Relaxed structures: GaN

Films of GaN with (110) faces were cut to different thicknesses. Each has the bulk's composition, and bare surfaces. The in-plane lattice was held at the bulk's, and all atoms relaxed.

The (110) surface of GaN (F-43m), 4.9 Å film, relaxed in PBEsol:
6
Lattice="4.4981 0 0 0 3.1807 0 0 0 16.2391" pbc="T T F"
N 3.121 0 6.482
Ga 2.21 1.59 6.694
Ga 4.246 0 8.12
N 0.846 1.59 8.12
Ga 2.21 1.59 9.545
N 3.121 0 9.757

The (110) surface of GaN (F-43m), 8.1 Å film, relaxed in PBEsol:
10
Lattice="4.4981 0 0 0 3.1807 0 0 0 19.478" pbc="T T F"
N 3.143 0 6.523
Ga 2.242 1.59 6.764
Ga 4.273 0 8.105
N 0.88 1.59 8.135
N 3.155 0 9.739
Ga 2.025 1.59 9.739
N 0.88 1.59 11.343
Ga 4.273 0 11.373
Ga 2.242 1.59 12.713
N 3.143 0 12.955

The (110) surface of GaN (F-43m), 11.3 Å film, relaxed in PBEsol:
14
Lattice="4.4981 0 0 0 3.1807 0 0 0 22.7169" pbc="T T F"
N 3.155 0 6.554
Ga 2.254 1.59 6.797
Ga 4.29 0 8.129
N 0.894 1.59 8.166
N 3.162 0 9.762
Ga 2.036 1.59 9.78
Ga 4.274 0 11.358
N 0.903 1.59 11.358
Ga 2.036 1.59 12.936
N 3.162 0 12.954
Ga 4.29 0 14.588
N 0.894 1.59 14.551
Ga 2.253 1.59 15.92
N 3.154 0 16.163

The (110) surface of GaN (F-43m), 14.6 Å film, relaxed in PBEsol:
18
Lattice="4.4981 0 0 0 3.1807 0 0 0 25.9557" pbc="T T F"
N 3.161 0 6.583
Ga 2.26 1.59 6.826
Ga 4.297 0 8.157
N 0.901 1.59 8.195
N 3.168 0 9.791
Ga 2.043 1.59 9.811
Ga 4.284 0 11.383
N 0.911 1.59 11.389
N 3.163 0 12.978
Ga 2.039 1.59 12.978
Ga 4.284 0 14.573
N 0.911 1.59 14.567
Ga 2.043 1.59 16.145
N 3.168 0 16.164
Ga 4.297 0 17.799
N 0.901 1.59 17.76
Ga 2.26 1.59 19.13
N 3.161 0 19.372
